Relaxed structures: PbO

Biaxial strain was applied to PbO in the (001) plane. Positive strain is tensile. The atoms and the rest of the lattice relaxed, so that the only stress is the imposed one.

PbO (P4/nmm), +0.75% biaxial strain in the (001) plane, relaxed in rev-vdW-DF2 (VASP):
{"group": "P4/nmm", "origin": 2, "cell": {"a": 4.063, "c": 4.978}, "sites": [["O", "2a", 0.25, 0.75, 0], ["Pb", "2c", 0.25, 0.25, 0.2366]]}

PbO (P4/nmm), +1.5% biaxial strain in the (001) plane, relaxed in rev-vdW-DF2 (VASP):
{"group": "P4/nmm", "origin": 2, "cell": {"a": 4.093, "c": 4.917}, "sites": [["O", "2a", 0.25, 0.75, 0], ["Pb", "2c", 0.25, 0.25, 0.2371]]}

PbO (P4/nmm), +2.25% biaxial strain in the (001) plane, relaxed in rev-vdW-DF2 (VASP):
{"group": "P4/nmm", "origin": 2, "cell": {"a": 4.123, "c": 4.854}, "sites": [["O", "2a", 0.25, 0.75, 0], ["Pb", "2c", 0.25, 0.25, 0.2375]]}

PbO (P4/nmm), +2.25% biaxial strain in the (001) plane, other dimensions held, relaxed in rev-vdW-DF2 (VASP):
{"group": "P4/nmm", "origin": 2, "cell": {"a": 4.123, "c": 5.039}, "sites": [["O", "2a", 0.25, 0.75, 0], ["Pb", "2c", 0.25, 0.25, 0.2297]]}
